Hf3PdSi4 (Pm)

This crystal was derived from Ti3PdSi4 (Pm; itself made from TiSi by substitution) by replacing Ti by Hf.

Method
We optimised the atoms and lattice with plane-wave LDA in VASP, keeping the symmetry. For comparison we relaxed it with the machine-learned potential PET-OMat-S.

Computing times, on virtual CPUs of a shared server
Method | k-points | One run
LDA (VASP) | 8×11×6 | 2.8 min on 2 CPUs
revTPSS (VASP) | 8×11×6 | 6.3 min on 4 CPUs
PET-OMat-S | n/a | under 1 s on 1 CPU
One run is the wall time to compute the 8-atom cell from scratch, at fixed geometry with those k-points, plus any analysis of its bands, orbitals and charges, which differs between methods.

The density of states is a broadened average over interpolated bands, and can be 20% or more from the value at the Fermi level itself.

Properties
Method | Formation energy (eV/atom) | Volume per atom (Å³) | Bulk modulus (GPa) | Density of states within 0.4 eV of E_F (states/eV per atom)
LDA | −0.661 | 16.14 | n/a | 0.38
PET-OMat-S | −0.606 | 16.85 | 128 | n/a

It has no band gap in LDA.

Stability
At 0 K, PET-OMat-S finds no imaginary vibration in a supercell of 32 atoms.

Structure
The crystal is monoclinic (Pm). Its primitive cell in extended XYZ format, in Å:
8
Lattice="5.2173 0 -0.2375 0 3.6746 0 -0.3231 0 6.7477" pbc="T T T"
Si 4.271 1.837 3.574
Si 0.38 0 2.782
Si 1.627 0 6.371
Si 3.517 1.837 0.365
Hf 1.735 1.837 4.433
Hf 2.954 0 2.192
Hf 4.238 0 5.498
Pd 0.854 1.837 0.826